Relaxed structures: LiAg3

The amount of Ni in LiAg3 was varied, by putting it in place of one Ag atom (site 1 of 2) in cells of 32, 20 and 8 atoms. In each cell the atoms and the lattice relaxed.

LiAg3 (I4/mmm), relaxed in PBEsol (VASP):
{"group": "I4/mmm", "cell": {"a": 3.987, "c": 8.04}, "sites": [["Ag", "2b", 0, 0, 0.5], ["Ag", "4d", 0, 0.5, 0.25], ["Li", "2a", 0, 0, 0]]}

Ni substituting for Ag (site 1 of 2) in LiAg3 (I4/mmm), 4.17% Ni, relaxed in PBEsol (VASP):
{"group": "P-4m2", "cell": {"a": 7.866, "c": 8.133}, "sites": [["Ag", "1a", 0, 0, 0], ["Ag", "1c", 0.5, 0.5, 0.5], ["Ag", "1d", 0, 0, 0.5], ["Ag", "2g", 0, 0.5, 0.5043], ["Ag", "2g", 0, 0.5, 0.9981], ["Ag", "4h", 0.2564, 0.2564, 0], ["Ag", "4i", 0.2501, 0.2501, 0.5], ["Ag", "4j", 0, 0.2505, 0.2486], ["Ag", "4k", 0.2605, 0.5, 0.7542], ["Li", "4j", 0, 0.2522, 0.7521], ["Li", "4k", 0.2507, 0.5, 0.2474], ["Ni", "1b", 0.5, 0.5, 0]]}

Ni substituting for Ag (site 1 of 2) in LiAg3 (I4/mmm), 6.67% Ni, relaxed in PBEsol (VASP):
{"group": "I-4", "cell": {"a": 8.808, "c": 8.038}, "sites": [["Ag", "2a", 0, 0, 0], ["Ag", "2d", 0, 0.5, 0.75], ["Ag", "8g", 0.097, 0.8009, 0.7486], ["Ag", "8g", 0.0976, 0.3076, 0.4959], ["Ag", "8g", 0.0993, 0.7929, 0.252], ["Li", "2b", 0, 0, 0.5], ["Li", "8g", 0.1007, 0.3004, 0.0032], ["Ni", "2c", 0, 0.5, 0.25]]}

Ni substituting for Ag (site 1 of 2) in LiAg3 (I4/mmm), 16.7% Ni, relaxed in PBEsol (VASP):
8
Lattice="-1.9416 1.9416 3.9799 1.9416 -1.9416 3.9799 3.8887 3.8887 0" pbc="T T T"
Ag 1.878 1.878 0
Li 3.884 3.884 0
Ag 1.943 0.001 1.99
Ni 0.001 1.943 1.99
Ag 3.887 1.946 1.99
Ag 1.946 3.887 1.99
Ag 0.066 0.066 3.98
Li 1.949 1.949 3.98
